Computed properties of CsAg4Se3 (P4/mmm)

CsAg4Se3 was built from CsAu4Se3 (P4/mmm; itself made from RbCu4Se3 by substitution) by replacing Au by Ag.

We optimised the atoms and lattice with plane-wave LDA in VASP, keeping the symmetry. For comparison we relaxed it with the machine-learned potential PET-OMAD-S.

Computing times, on virtual CPUs of a shared Intel Xeon (Granite Rapids) server
Method | k-points | One run
LDA (VASP) | 9×9×4 | not given
r2SCAN (our DFT code) | 9×9×4 | 2.1 min on 1 CPU
PET-OMAD-S | n/a | under 1 s on 1 CPU
One run is the wall time to compute the 8-atom cell from scratch, at fixed geometry with those k-points, plus any analysis of its bands, orbitals and charges, which differs between methods.

The density of states is a broadened average over interpolated bands, and can be 20% or more from the value at the Fermi level itself.

The crystal is tetragonal (P4/mmm). Its primitive cell in extended XYZ format, in Å:
8
Lattice="4.2537 0 0 0 4.2537 0 0 0 10.3106" pbc="T T T"
Se 0 0 0
Se 2.127 2.127 7.109
Se 2.127 2.127 3.201
Cs 0 0 5.155
Ag 0 2.127 8.601
Ag 2.127 0 8.601
Ag 0 2.127 1.71
Ag 2.127 0 1.71

Formation energy (eV/atom): LDA gives −0.301, PET-OMAD-S gives −0.301
Volume per atom (Å³): LDA gives 23.32, PET-OMAD-S gives 24.39
Bulk modulus (GPa): PET-OMAD-S gives 34
Density of states at E_F (states/eV per atom): LDA gives 0.38

It has no band gap in LDA, and the states at the Fermi level are mainly Se p and Ag d.

At 0 K, PET-OMAD-S finds a vibration that is very soft or unstable.